Relaxed structures: La4BiSb3

In La4BiSb3, one Bi atom in 4 was replaced by S, Sn or Te. All runs used one cell of 32 atoms, in which the atoms and the lattice relaxed.

La4BiSb3 (Pm-3m), relaxed in PBE+D3 (Quantum ESPRESSO):
{"group": "Pm-3m", "cell": {"a": 6.522}, "sites": [["Bi", "1a", 0, 0, 0], ["La", "1b", 0.5, 0.5, 0.5], ["La", "3d", 0, 0, 0.5], ["Sb", "3c", 0, 0.5, 0.5]]}

S substituting for Bi in La4BiSb3 (Pm-3m), 1 in 4, relaxed in PBE (our DFT code):
{"group": "Im-3m", "cell": {"a": 13.067}, "sites": [["Bi", "6b", 0, 0, 0.5], ["La", "8c", 0.25, 0.25, 0.25], ["La", "12d", 0, 0.25, 0.5], ["La", "12e", 0, 0, 0.2422], ["S", "2a", 0, 0, 0], ["Sb", "24h", 0, 0.2488, 0.2488]]}

Sn substituting for Bi in La4BiSb3 (Pm-3m), 1 in 4, relaxed in PBE (our DFT code):
{"group": "Im-3m", "cell": {"a": 13.131}, "sites": [["Bi", "6b", 0, 0, 0.5], ["La", "8c", 0.25, 0.25, 0.25], ["La", "12d", 0, 0.25, 0.5], ["La", "12e", 0, 0, 0.2496], ["Sb", "24h", 0, 0.2499, 0.2499], ["Sn", "2a", 0, 0, 0]]}

Te substituting for Bi in La4BiSb3 (Pm-3m), 1 in 4, relaxed in PBE (our DFT code):
{"group": "Im-3m", "cell": {"a": 13.133}, "sites": [["Bi", "6b", 0, 0, 0.5], ["La", "8c", 0.25, 0.25, 0.25], ["La", "12d", 0, 0.25, 0.5], ["La", "12e", 0, 0, 0.2511], ["Sb", "24h", 0, 0.2494, 0.2494], ["Te", "2a", 0, 0, 0]]}

Te substituting for Bi in La4BiSb3 (Pm-3m), 1 in 4, relaxed in PBE+D3 (Quantum ESPRESSO):
{"group": "Im-3m", "cell": {"a": 13.03}, "sites": [["Bi", "6b", 0, 0, 0.5], ["La", "8c", 0.25, 0.25, 0.25], ["La", "12d", 0, 0.25, 0.5], ["La", "12e", 0, 0, 0.2508], ["Sb", "24h", 0, 0.2493, 0.2493], ["Te", "2a", 0, 0, 0]]}

Te substituting for Bi in La4BiSb3 (Pm-3m), 1 in 4, relaxed in r2SCAN (our DFT code):
{"group": "Im-3m", "cell": {"a": 13.151}, "sites": [["Bi", "6b", 0, 0, 0.5], ["La", "8c", 0.25, 0.25, 0.25], ["La", "12d", 0, 0.25, 0.5], ["La", "12e", 0, 0, 0.2517], ["Sb", "24h", 0, 0.2493, 0.2493], ["Te", "2a", 0, 0, 0]]}
